Bi3AsO4F4 (P1)

This crystal was modelled from AsOF (Cc) by replacing 75% of the As by P in an ordered pattern, then replacing P by Bi.

How was it computed?
We optimised the atoms and lattice with plane-wave r2SCAN+D3(BJ) in our DFT code. For comparison we relaxed it with the hybrid HSE06+D3(BJ) (our DFT code) and rVV10 (our DFT code).

Computing times, on virtual CPUs of a shared Intel Xeon server
Method | k-points | One run
r2SCAN+D3(BJ) (our DFT code) | 5×4×4 | 2.5 min on 2 CPUs
rVV10 (our DFT code) | 5×4×4 | 2.7 min on 1 CPU
r2SCAN+D3(BJ)-ATM (our DFT code) | 5×4×4 | 3.4 min on 1 CPU
TASK (VASP) | 5×4×4 | not given
DD-RSH-CAM (VASP) | 3×2×2 | not given
HSE06+D3(BJ) (our DFT code) | 3×3×3 | 2.7 min on 2 CPUs
One run is the wall time to compute the 12-atom cell from scratch, at fixed geometry with those k-points, plus any analysis of its bands, orbitals and charges, which differs between methods. One run of DD-RSH-CAM (VASP) leaves out the run for its permittivity. Semilocal runs correct the energies, forces and stresses of HSE06+D3(BJ) (our DFT code) for a coarse k-mesh, and a single run's time leaves them out.

An atom moved by 0.9 Å as the cell relaxed, so its bonds may not be those that it was built with. Spin-orbit coupling is left out of the properties listed below, though the crystal holds Bi. HSE06+D3(BJ) (our DFT code): In tests on layered crystals, this functional made a layer's own lattice about 1% too small, and put the layers about 3% too close. The HSE06+D3(BJ) k-mesh is coarse, which can put its gap about 0.05 eV off.

Where are the atoms?
The crystal is triclinic (P1). Its primitive cell in extended XYZ format, in Å:
12
Lattice="2.2797 -5.0149 0.0776 4.5831 -0.0345 4.4828 -4.6149 -0.0259 4.2937" pbc="T T T"
O 2.385 -4.398 2.007
O 2.508 -4.306 6.324
O 0.003 -0.807 8.444
O 0.11 -0.715 3.998
F -1.825 -1.659 6.284
F 2.863 -1.36 6.622
F 4.592 -3.706 3.999
F 0.021 -3.741 4.276
Bi -2.234 -3.721 4.168
Bi 2.384 -3.586 4.277
Bi 0.261 -1.388 6.441
As 0.121 -1.105 2.251

What is known of its stability?
At 0 K, r2SCAN+D3(BJ) finds no imaginary vibration at the zone centre.

What does the calculation predict?
Band gap (eV): r2SCAN+D3(BJ) gives 3.84, HSE06+D3(BJ) gives 4.56, rVV10 gives 3.05
Formation energy (eV/atom): r2SCAN+D3(BJ) gives −1.833, HSE06+D3(BJ) gives −1.696, rVV10 gives −1.825
Volume per atom (Å³): r2SCAN+D3(BJ) gives 16.86, HSE06+D3(BJ) gives 16.82, rVV10 gives 17.67
Bulk modulus (GPa): rVV10 gives 31

In r2SCAN+D3(BJ) the gap is nearly direct; the conduction edge is mainly Bi p.